Relaxed structures: In5NP3As

Films of In5NP3As with (010) faces were cut to different thicknesses. Each has the bulk's composition, and bare surfaces. Indices refer to the conventional cell of the ordered crystal (Imm2). On the tetragonal axes of the simpler crystal in which P and As aren't told apart, (010) is of the type {100}. The in-plane lattice was held at the bulk's, and all atoms relaxed.

In5NP3As (Imm2), relaxed in r2SCAN+D3(BJ):
{"group": "Imm2", "cell": {"a": 4.077, "b": 4.077, "c": 28.321}, "sites": [["As", "2a", 0, 0, 0.7537], ["In", "2b", 0, 0.5, 0.1972], ["In", "2b", 0, 0.5, 0.4154], ["In", "2b", 0, 0.5, 0.5911], ["In", "2b", 0, 0.5, 0.8102], ["In", "2b", 0, 0.5, 0.986], ["N", "2a", 0, 0, 0.9507], ["P", "2a", 0, 0, 0.1442], ["P", "2a", 0, 0, 0.3628], ["P", "2a", 0, 0, 0.5385]]}

The (010) surface of In5NP3As (Imm2), 4.1 Å film, relaxed in r2SCAN:
20
Lattice="28.4705 0 0 0 4.0929 0 0 0 15.0388" pbc="T T F"
P 2.086 0 4.51
P 23.819 0 4.705
In 28.085 0 4.828
In 25.223 2.046 4.924
N 27.283 2.046 4.901
In 2.691 2.046 5.805
As 7.944 0 6.624
In 22.768 0 6.953
P 18.345 0 7.193
In 5.461 0 7.339
In 19.696 2.046 7.7
P 4.11 2.046 7.845
In 8.533 2.046 8.086
As 22.179 2.046 8.415
In 16.926 0 9.234
In 10.988 0 10.114
N 13.048 0 10.138
In 13.85 2.046 10.21
P 9.584 2.046 10.334
P 16.321 2.046 10.528

The (010) surface of In5NP3As (Imm2), 4.1 Å film, relaxed in PBEsol:
20
Lattice="28.3661 0 0 0 4.0751 0 0 0 15.0388" pbc="T T F"
P 2.083 0 4.621
P 23.728 0 4.752
In 27.988 0 4.997
In 25.128 2.038 5.035
N 27.183 2.038 5.077
In 2.688 2.038 5.926
As 7.893 0 6.575
In 22.677 0 6.997
P 18.291 0 7.079
In 5.445 0 7.393
In 19.628 2.038 7.646
P 4.108 2.038 7.96
In 8.494 2.038 8.042
As 22.076 2.038 8.463
In 16.872 0 9.113
In 10.945 0 10.004
N 13 0 9.962
In 13.805 2.038 10.041
P 9.545 2.038 10.287
P 16.266 2.038 10.417

The (010) surface of In5NP3As (Imm2), 4.1 Å film, relaxed in r2SCAN+D3(BJ):
20
Lattice="28.3207 0 0 0 4.0769 0 0 0 15.0388" pbc="T T F"
P 2.086 0 4.503
P 23.667 0 4.713
In 27.941 0 4.857
In 25.077 2.038 4.943
N 27.136 2.038 4.94
In 2.689 2.038 5.807
As 7.911 0 6.591
In 22.652 0 6.977
P 18.247 0 7.179
In 5.439 0 7.336
In 19.6 2.038 7.702
P 4.087 2.038 7.859
In 8.491 2.038 8.062
As 22.072 2.038 8.448
In 16.85 0 9.232
In 10.916 0 10.096
N 12.975 0 10.099
In 13.781 2.038 10.182
P 9.506 2.038 10.325
P 16.247 2.038 10.535

The (010) surface of In5NP3As (Imm2), 6.1 Å film, relaxed in r2SCAN:
30
Lattice="28.4705 0 0 0 4.0929 0 0 0 17.0776" pbc="T T F"
As 6.977 0 6.121
P 1.05 0 6.197
P 18.433 0 6.226
P 24.657 0 6.253
N 12.93 0 6.704
In 2.355 2.046 6.779
In 8.385 2.046 6.785
In 13.759 2.046 6.787
In 19.757 2.046 6.775
In 25.93 2.046 6.893
In 5.771 0 8.539
In 11.768 0 8.539
In 17.216 0 8.539
In 23.385 0 8.539
In 28.372 0 8.539
P 4.213 2.046 8.539
P 10.237 2.046 8.539
P 15.683 2.046 8.539
As 21.725 2.046 8.539
N 27.336 2.046 8.539
In 25.93 2.046 10.185
In 2.355 2.046 10.299
In 8.385 2.046 10.292
In 13.759 2.046 10.29
In 19.757 2.046 10.303
N 12.93 0 10.373
P 24.657 0 10.824
P 1.05 0 10.88
P 18.433 0 10.851
As 6.977 0 10.957

The (010) surface of In5NP3As (Imm2), 6.1 Å film, relaxed in PBEsol:
30
Lattice="28.3661 0 0 0 4.0751 0 0 0 17.0776" pbc="T T F"
As 6.931 0 6.119
P 1.034 0 6.194
P 18.367 0 6.226
P 24.566 0 6.246
N 12.863 0 6.694
In 2.339 2.038 6.798
In 8.337 2.038 6.805
In 13.708 2.038 6.812
In 19.691 2.038 6.798
In 25.838 2.038 6.905
In 5.757 0 8.539
In 11.72 0 8.539
In 17.181 0 8.539
In 23.333 0 8.539
In 28.288 0 8.539
P 4.202 2.038 8.539
P 10.194 2.038 8.539
P 15.645 2.038 8.539
As 21.669 2.038 8.539
N 27.249 2.038 8.539
In 25.838 2.038 10.173
In 2.339 2.038 10.279
In 8.337 2.038 10.272
In 13.708 2.038 10.265
In 19.691 2.038 10.28
N 12.863 0 10.383
P 24.566 0 10.832
P 1.034 0 10.884
P 18.367 0 10.851
As 6.931 0 10.959

The (010) surface of In5NP3As (Imm2), 6.1 Å film, relaxed in r2SCAN+D3(BJ):
30
Lattice="28.3207 0 0 0 4.0769 0 0 0 17.0776" pbc="T T F"
As 6.929 0 6.117
P 1.036 0 6.192
P 18.328 0 6.222
P 24.524 0 6.25
N 12.861 0 6.698
In 2.345 2.038 6.775
In 8.341 2.038 6.783
In 13.691 2.038 6.781
In 19.657 2.038 6.773
In 25.8 2.038 6.89
In 5.745 0 8.539
In 11.711 0 8.539
In 17.132 0 8.539
In 23.27 0 8.539
In 28.23 0 8.539
P 4.189 2.038 8.539
P 10.181 2.038 8.539
P 15.6 2.038 8.539
As 21.612 2.038 8.539
N 27.198 2.038 8.539
In 25.8 2.038 10.187
In 2.345 2.038 10.303
In 8.341 2.038 10.295
In 13.691 2.038 10.297
In 19.657 2.038 10.305
N 12.861 0 10.379
P 24.524 0 10.828
P 1.036 0 10.886
P 18.328 0 10.855
As 6.929 0 10.961

The (010) surface of In5NP3As (Imm2), 8.2 Å film, relaxed in r2SCAN:
40
Lattice="28.4705 0 0 0 4.0929 0 0 0 19.1164" pbc="T T F"
P 18.609 0 5.712
As 6.758 0 6.268
In 13.501 2.046 6.348
N 12.744 0 6.36
P 25.019 0 6.45
In 19.809 2.046 6.505
P 0.98 0 6.803
In 8.169 2.046 6.956
In 2.273 2.046 7.447
In 26.098 2.046 7.422
In 17.094 0 7.777
P 15.587 2.046 7.845
In 11.674 0 8.217
In 23.269 0 8.293
As 21.638 2.046 8.355
P 10.184 2.046 8.452
In 5.678 0 8.692
In 28.362 0 9.131
P 4.191 2.046 9.072
N 27.304 2.046 9.184
N 13.069 0 9.933
P 18.427 0 10.044
In 14.127 2.046 9.986
In 19.914 2.046 10.425
P 24.419 0 10.664
As 7.402 0 10.762
In 9.034 2.046 10.824
In 25.91 2.046 10.9
P 1.352 0 11.271
In 2.858 2.046 11.34
In 11.862 0 11.695
In 16.508 0 11.67
In 22.404 0 12.16
P 15.215 2.046 12.314
In 5.574 0 12.611
P 10.783 2.046 12.667
In 27.736 0 12.768
As 20.993 2.046 12.848
N 26.98 2.046 12.756
P 4.374 2.046 13.405

The (010) surface of In5NP3As (Imm2), 8.2 Å film, relaxed in PBEsol:
40
Lattice="28.3661 0 0 0 4.0751 0 0 0 19.1164" pbc="T T F"
P 18.547 0 5.713
As 6.721 0 6.269
N 12.664 0 6.344
P 24.943 0 6.447
In 13.445 2.038 6.37
In 19.737 2.038 6.534
P 0.955 0 6.822
In 8.126 2.038 6.987
In 26.01 2.038 7.446
In 2.249 2.038 7.483
In 17.047 0 7.778
P 15.544 2.038 7.834
In 11.623 0 8.215
In 23.2 0 8.288
As 21.569 2.038 8.369
P 10.143 2.038 8.466
In 5.662 0 8.693
P 4.181 2.038 9.083
In 28.266 0 9.157
N 27.212 2.038 9.205
N 13.029 0 9.912
P 18.364 0 10.033
In 14.083 2.038 9.96
In 19.845 2.038 10.424
As 7.386 0 10.747
P 24.326 0 10.65
In 9.017 2.038 10.829
In 25.807 2.038 10.902
P 1.361 0 11.283
In 2.864 2.038 11.338
In 16.432 0 11.633
In 11.827 0 11.67
In 22.309 0 12.129
P 15.138 2.038 12.295
In 5.554 0 12.582
In 27.628 0 12.746
P 10.76 2.038 12.67
As 20.904 2.038 12.848
N 26.847 2.038 12.773
P 4.364 2.038 13.404

The (010) surface of In5NP3As (Imm2), 8.2 Å film, relaxed in r2SCAN+D3(BJ):
40
Lattice="28.3207 0 0 0 4.0769 0 0 0 19.1164" pbc="T T F"
P 18.505 0 5.71
As 6.715 0 6.264
In 13.428 2.038 6.349
N 12.67 0 6.36
P 24.888 0 6.437
In 19.706 2.038 6.51
P 0.968 0 6.792
In 8.126 2.038 6.962
In 2.262 2.038 7.442
In 25.968 2.038 7.413
In 17.007 0 7.782
P 15.504 2.038 7.853
In 11.615 0 8.225
In 23.151 0 8.285
As 21.523 2.038 8.36
P 10.129 2.038 8.465
In 5.651 0 8.689
In 28.218 0 9.126
P 4.168 2.038 9.074
N 27.165 2.038 9.179
N 13.005 0 9.938
P 18.328 0 10.043
In 14.058 2.038 9.991
In 19.812 2.038 10.427
P 24.289 0 10.652
As 7.363 0 10.756
In 8.99 2.038 10.831
In 25.776 2.038 10.892
P 1.344 0 11.264
In 2.846 2.038 11.334
In 11.808 0 11.703
In 16.423 0 11.675
In 22.287 0 12.155
P 15.128 2.038 12.324
In 5.545 0 12.607
P 10.727 2.038 12.679
In 27.588 0 12.767
N 26.83 2.038 12.757
As 20.876 2.038 12.852
P 4.344 2.038 13.406
